Computed properties of Y6FeAs2 (P-62m)

This crystal was derived from Y6FeSb2 (P-62m) by replacing Sb by As.

VASP relaxed the cell in PBEsol, with PBE PAW potentials (Fe, As, Y_sv), a 450 eV cutoff, Gaussian smearing of 0.1 eV. That geometry also served for the hybrid HSE06 (our DFT code).

Computing times, on virtual CPUs of a shared AMD EPYC server
Method | k-points | One run
PBEsol (VASP) | 4×4×7 | not given
r2SCAN (our DFT code) | 4×4×7 | 99 s on 1 CPU
HSE06 (our DFT code) | 4×4×7 | 4.4 min on 8 CPUs
HSE12 (our DFT code) | 4×4×7 | 3.7 min on 8 CPUs
PBEsol+DMFT (w2dynamics) | 8×6×6 | not given
One run is the wall time to compute the 9-atom cell from scratch, at fixed geometry with those k-points, plus any analysis of its bands, orbitals and charges, which differs between methods. DMFT's k-points and times are for primitive cells, which can have fewer atoms, and one run covers its bands and all the iterations of its loop.

The anisotropy is the energy with the spins across an axis, as a mean over such directions, less that with them along it. Here that axis is the crystal's main axis of symmetry. It is the spin-orbit part alone, with no dipolar or shape energy, for a perfectly ordered crystal at 0 K, from the magnetic force theorem on a finer k-mesh than the one listed (in the first method, 10×10×16). In tests on 17 metals, PBEsol gave the measured sign for 16, but came within a factor of two for only 10. HSE06 tends to make a metal's bands too wide and its moments too large, so a GGA is often nearer to measurement. The spins were started parallel, and another order may lie lower.

The crystal is hexagonal, P-62m (No. 189), with a = 7.809 Å, c = 4.000 Å. Its sites are Fe 1a (0, 0, 0); Y 3f (0, 0.5903, 0), 3g (0, 0.2416, 1/2); As 2d (1/3, 2/3, 1/2).

Property | Method and value
Formation energy (eV/atom) | PBEsol gives −0.674
Spin moment per atom (μB) | PBEsol gives 0.01, HSE06 gives 0.09
Volume per atom (Å³) | PBEsol gives 23.47
Magnetocrystalline anisotropy (positive for an easy axis), in meV/atom | PBEsol gives 0.003

It has no band gap in PBEsol. It has none in HSE06 or HSE12 either. r2SCAN in our DFT code disagrees on the spin moment per atom, giving 0.25 μB. r2SCAN-L in the program VASP has no result, as it failed a test of convergence. Dynamical mean-field theory (PBEsol+DMFT in w2dynamics; U = 6.6 eV and J = 0.82 eV on Fe d; a static U of 2 eV on As p) describes the paramagnet at 600 K. Such results depend on U and J, and some true Mott insulators stay metals. The paramagnet is a Fermi liquid. It has a mass enhancement of 1.1 and no large unscreened d moment.

At 0 K, PBEsol in our DFT code finds no imaginary vibration at the zone centre, though r2SCAN in our DFT code finds it unstable, with imaginary vibration at the zone centre (down to 216i cm⁻¹).